Relaxed structures: LaNbMnGe2

Films of LaNbMnGe2 with (100) faces were cut to different thicknesses. Each has the bulk's composition, and bare surfaces. The in-plane lattice was held at the bulk's, and all atoms relaxed.

The (100) surface of LaNbMnGe2 (I-4m2), 4.0 Å film, spin-polarized, relaxed in PBEsol:
10
Lattice="4.042 0 0 0 11.7449 0 0 0 15.0205" pbc="T T F"
Ge 2.021 1.119 6.171
Nb 0 2.834 6.196
La 2.021 6.141 6.73
Ge 2.021 10.292 6.747
Mn 0 8.976 7.321
Mn 2.021 3.104 7.7
La 0 0.269 8.291
Ge 0 4.419 8.273
Ge 0 6.991 8.849
Nb 2.021 8.707 8.825

The (100) surface of LaNbMnGe2 (I-4m2), 8.1 Å film, spin-polarized, relaxed in PBEsol:
20
Lattice="4.042 0 0 0 11.7449 0 0 0 19.0616" pbc="T T F"
Ge 2.021 1.317 6.362
Ge 2.021 10.319 6.48
La 2.021 5.776 6.626
Nb 0 2.861 6.833
Mn 0 8.932 6.767
La 0 0.03 8.362
Mn 2.021 2.996 8.539
Ge 0 4.666 8.613
Ge 0 7.171 8.559
Nb 2.021 8.784 8.65
Nb 0 2.911 10.412
Ge 2.021 10.539 10.449
Ge 2.021 1.299 10.502
Mn 0 8.869 10.523
La 2.021 5.902 10.7
Nb 2.021 8.733 12.229
Mn 2.021 3.06 12.294
La 0 11.648 12.436
Ge 0 4.446 12.582
Ge 0 7.19 12.699
